Relaxed structures: YCu2Al3

Shear strain was applied to YCu2Al3 between [0001] and [11-20]. The strain is the decrease of the right angle between them, in hundredths of a radian. Indices refer to the conventional cell of the ordered crystal (P6/mmm). Only the atoms relaxed in the strained cells.

YCu2Al3 (P6/mmm), relaxed in AM05 (Quantum ESPRESSO):
{"group": "P6/mmm", "cell": {"a": 5.281, "c": 4.009}, "sites": [["Al", "3g", 0, 0.5, 0.5], ["Cu", "2c", "1/3", "2/3", 0], ["Y", "1a", 0, 0, 0]]}

YCu2Al3 (P6/mmm), relaxed in r2SCAN-L (VASP):
{"group": "P6/mmm", "cell": {"a": 5.292, "c": 4.041}, "sites": [["Al", "3g", 0, 0.5, 0.5], ["Cu", "2c", "1/3", "2/3", 0], ["Y", "1a", 0, 0, 0]]}

YCu2Al3 (P6/mmm), relaxed in LDA (SIESTA):
{"group": "P6/mmm", "cell": {"a": 5.224, "c": 3.985}, "sites": [["Al", "3g", 0, 0.5, 0.5], ["Cu", "2c", "1/3", "2/3", 0], ["Y", "1a", 0, 0, 0]]}

YCu2Al3 (P6/mmm), +1.5% shear strain between [0001] and [11-20], relaxed in r2SCAN (our DFT code):
{"group": "C2/m", "cell": {"a": 5.312, "b": 9.2, "c": 4.033, "beta": 90.86}, "sites": [["Al", "2d", 0, 0.5, 0.5], ["Al", "4f", 0.25, 0.25, 0.5], ["Cu", "4g", 0, 0.3334, 0], ["Y", "2a", 0, 0, 0]]}

YCu2Al3 (P6/mmm), +1.5% shear strain between [0001] and [11-20], relaxed in PBEsol (our DFT code):
{"group": "C2/m", "cell": {"a": 5.293, "b": 9.168, "c": 4.011, "beta": 90.86}, "sites": [["Al", "2d", 0, 0.5, 0.5], ["Al", "4f", 0.25, 0.25, 0.5], ["Cu", "4g", 0, 0.3334, 0], ["Y", "2a", 0, 0, 0]]}

YCu2Al3 (P6/mmm), +1.5% shear strain between [0001] and [11-20], relaxed in r2SCAN+SOC (our DFT code):
{"group": "C2/m", "cell": {"a": 5.311, "b": 9.199, "c": 4.034, "beta": 90.86}, "sites": [["Al", "2d", 0, 0.5, 0.5], ["Al", "4f", 0.25, 0.25, 0.5], ["Cu", "4g", 0, 0.3334, 0], ["Y", "2a", 0, 0, 0]]}

YCu2Al3 (P6/mmm), +1.5% shear strain between [0001] and [11-20], relaxed in r2SCAN-L (VASP):
{"group": "C2/m", "cell": {"a": 5.292, "b": 9.167, "c": 4.041, "beta": 90.86}, "sites": [["Al", "2d", 0, 0.5, 0.5], ["Al", "4f", 0.25, 0.25, 0.5], ["Cu", "4g", 0, 0.3334, 0], ["Y", "2a", 0, 0, 0]]}

YCu2Al3 (P6/mmm), +3% shear strain between [0001] and [11-20], relaxed in r2SCAN (our DFT code):
{"group": "C2/m", "cell": {"a": 5.312, "b": 9.2, "c": 4.034, "beta": 91.72}, "sites": [["Al", "2d", 0, 0.5, 0.5], ["Al", "4f", 0.25, 0.25, 0.5], ["Cu", "4g", 0, 0.3335, 0], ["Y", "2a", 0, 0, 0]]}

YCu2Al3 (P6/mmm), +3% shear strain between [0001] and [11-20], relaxed in PBEsol (our DFT code):
{"group": "C2/m", "cell": {"a": 5.294, "b": 9.168, "c": 4.012, "beta": 91.72}, "sites": [["Al", "2d", 0, 0.5, 0.5], ["Al", "4f", 0.25, 0.25, 0.5], ["Cu", "4g", 0, 0.3335, 0], ["Y", "2a", 0, 0, 0]]}

YCu2Al3 (P6/mmm), +3% shear strain between [0001] and [11-20], relaxed in r2SCAN+SOC (our DFT code):
{"group": "C2/m", "cell": {"a": 5.311, "b": 9.199, "c": 4.034, "beta": 91.72}, "sites": [["Al", "2d", 0, 0.5, 0.5], ["Al", "4f", 0.25, 0.25, 0.5], ["Cu", "4g", 0, 0.3335, 0], ["Y", "2a", 0, 0, 0]]}

YCu2Al3 (P6/mmm), +3% shear strain between [0001] and [11-20], relaxed in r2SCAN-L (VASP):
{"group": "C2/m", "cell": {"a": 5.293, "b": 9.167, "c": 4.041, "beta": 91.72}, "sites": [["Al", "2d", 0, 0.5, 0.5], ["Al", "4f", 0.25, 0.25, 0.5], ["Cu", "4g", 0, 0.3336, 0], ["Y", "2a", 0, 0, 0]]}

YCu2Al3 (P6/mmm), +4.5% shear strain between [0001] and [11-20], relaxed in r2SCAN (our DFT code):
{"group": "C2/m", "cell": {"a": 5.313, "b": 9.2, "c": 4.034, "beta": 92.58}, "sites": [["Al", "2d", 0, 0.5, 0.5], ["Al", "4f", 0.25, 0.25, 0.5], ["Cu", "4g", 0, 0.3338, 0], ["Y", "2a", 0, 0, 0]]}

YCu2Al3 (P6/mmm), +4.5% shear strain between [0001] and [11-20], relaxed in PBEsol (our DFT code):
{"group": "C2/m", "cell": {"a": 5.294, "b": 9.168, "c": 4.012, "beta": 92.58}, "sites": [["Al", "2d", 0, 0.5, 0.5], ["Al", "4f", 0.25, 0.25, 0.5], ["Cu", "4g", 0, 0.3339, 0], ["Y", "2a", 0, 0, 0]]}

YCu2Al3 (P6/mmm), +4.5% shear strain between [0001] and [11-20], relaxed in AM05 (Quantum ESPRESSO):
{"group": "C2/m", "cell": {"a": 5.283, "b": 9.148, "c": 4.011, "beta": 92.58}, "sites": [["Al", "2d", 0, 0.5, 0.5], ["Al", "4f", 0.25, 0.25, 0.5], ["Cu", "4g", 0, 0.3338, 0], ["Y", "2a", 0, 0, 0]]}

YCu2Al3 (P6/mmm), +4.5% shear strain between [0001] and [11-20], relaxed in r2SCAN+SOC (our DFT code):
{"group": "C2/m", "cell": {"a": 5.312, "b": 9.199, "c": 4.035, "beta": 92.58}, "sites": [["Al", "2d", 0, 0.5, 0.5], ["Al", "4f", 0.25, 0.25, 0.5], ["Cu", "4g", 0, 0.3338, 0], ["Y", "2a", 0, 0, 0]]}

YCu2Al3 (P6/mmm), +4.5% shear strain between [0001] and [11-20], relaxed in r2SCAN-L (VASP):
{"group": "C2/m", "cell": {"a": 5.294, "b": 9.167, "c": 4.042, "beta": 92.58}, "sites": [["Al", "2d", 0, 0.5, 0.5], ["Al", "4f", 0.25, 0.25, 0.5], ["Cu", "4g", 0, 0.3338, 0], ["Y", "2a", 0, 0, 0]]}

YCu2Al3 (P6/mmm), +4.5% shear strain between [0001] and [11-20], relaxed in HSE06 (our DFT code):
{"group": "C2/m", "cell": {"a": 5.336, "b": 9.241, "c": 4.055, "beta": 92.58}, "sites": [["Al", "2d", 0, 0.5, 0.5], ["Al", "4f", 0.25, 0.25, 0.5], ["Cu", "4g", 0, 0.3337, 0], ["Y", "2a", 0, 0, 0]]}

YCu2Al3 (P6/mmm), +4.5% shear strain between [0001] and [11-20], relaxed in LDA (SIESTA):
{"group": "C2/m", "cell": {"a": 5.226, "b": 9.05, "c": 3.986, "beta": 92.58}, "sites": [["Al", "2d", 0, 0.5, 0.5], ["Al", "4f", 0.25, 0.25, 0.5], ["Cu", "4g", 0, 0.3338, 0], ["Y", "2a", 0, 0, 0]]}
